Relaxed structures: TaTe5

Sheets with different numbers of (010) layers were taken from layered TaTe5, stacked as in the bulk. Each sheet stands free in vacuum, and its atoms and in-plane lattice relaxed.

TaTe5 (Cmcm), relaxed in rVV10:
{"group": "Cmcm", "cell": {"a": 3.84, "b": 14.122, "c": 14.239}, "sites": [["Ta", "4c", 0, 0.1914, 0.75], ["Te", "4c", 0, 0.1539, 0.25], ["Te", "8f", 0, 0.3004, 0.5666], ["Te", "8f", 0, 0.4202, 0.1458]]}

A sheet of TaTe5 (Cmcm), 1 layer, relaxed in r2SCAN+D3(BJ):
12
Lattice="13.9981 0 0 0 3.7942 0 0 0 17.808" pbc="T T F"
Te 2.13 1.897 6.503
Te 4.869 1.897 6.503
Te 10.499 0 7.496
Ta 3.5 0 8.187
Te 7.936 1.897 8.228
Te 13.061 1.897 8.228
Te 0.937 0 9.58
Te 6.062 0 9.58
Ta 10.499 1.897 9.621
Te 3.5 1.897 10.312
Te 9.129 0 11.305
Te 11.868 0 11.305

A sheet of TaTe5 (Cmcm), 1 layer, relaxed in rVV10:
12
Lattice="14.2782 0 0 0 3.8396 0 0 0 17.808" pbc="T T F"
Te 2.151 1.92 6.507
Te 4.988 1.92 6.507
Te 10.709 0 7.465
Ta 3.57 0 8.174
Te 8.091 1.92 8.195
Te 13.326 1.92 8.195
Te 0.952 0 9.613
Te 6.187 0 9.613
Ta 10.709 1.92 9.634
Te 3.57 1.92 10.343
Te 9.29 0 11.301
Te 12.128 0 11.301

A sheet of TaTe5 (Cmcm), 2 layers, relaxed in r2SCAN+D3(BJ):
24
Lattice="13.9764 0 0 0 3.7882 0 0 0 24.8707" pbc="T T F"
Te 2.12 1.894 6.468
Te 4.869 1.894 6.468
Te 10.482 0 7.465
Ta 3.494 0 8.143
Te 7.921 1.894 8.188
Te 13.043 1.894 8.188
Te 0.93 0 9.557
Te 6.058 0 9.557
Ta 10.482 1.894 9.594
Te 3.494 1.894 10.265
Te 9.093 0 11.251
Te 11.871 0 11.251
Te 2.105 0 13.62
Te 4.883 0 13.62
Te 10.482 1.894 14.606
Te 7.918 0 15.314
Te 13.046 0 15.314
Ta 3.494 1.894 15.277
Ta 10.482 0 16.728
Te 0.933 1.894 16.683
Te 6.055 1.894 16.683
Te 3.494 0 17.406
Te 9.108 1.894 18.403
Te 11.857 1.894 18.403

A sheet of TaTe5 (Cmcm), 2 layers, relaxed in rVV10:
24
Lattice="14.2631 0 0 0 3.8404 0 0 0 24.8707" pbc="T T F"
Te 2.143 1.92 6.474
Te 4.988 1.92 6.474
Te 10.697 0 7.449
Ta 3.566 0 8.134
Te 8.084 1.92 8.164
Te 13.311 1.92 8.164
Te 0.945 0 9.596
Te 6.187 0 9.596
Ta 10.697 1.92 9.623
Te 3.566 1.92 10.297
Te 9.253 0 11.264
Te 12.141 0 11.264
Te 2.122 0 13.607
Te 5.01 0 13.607
Te 10.697 1.92 14.573
Ta 3.566 1.92 15.247
Te 8.077 0 15.275
Te 13.318 0 15.275
Ta 10.697 0 16.736
Te 0.952 1.92 16.707
Te 6.18 1.92 16.707
Te 3.566 0 17.421
Te 9.275 1.92 18.397
Te 12.12 1.92 18.397
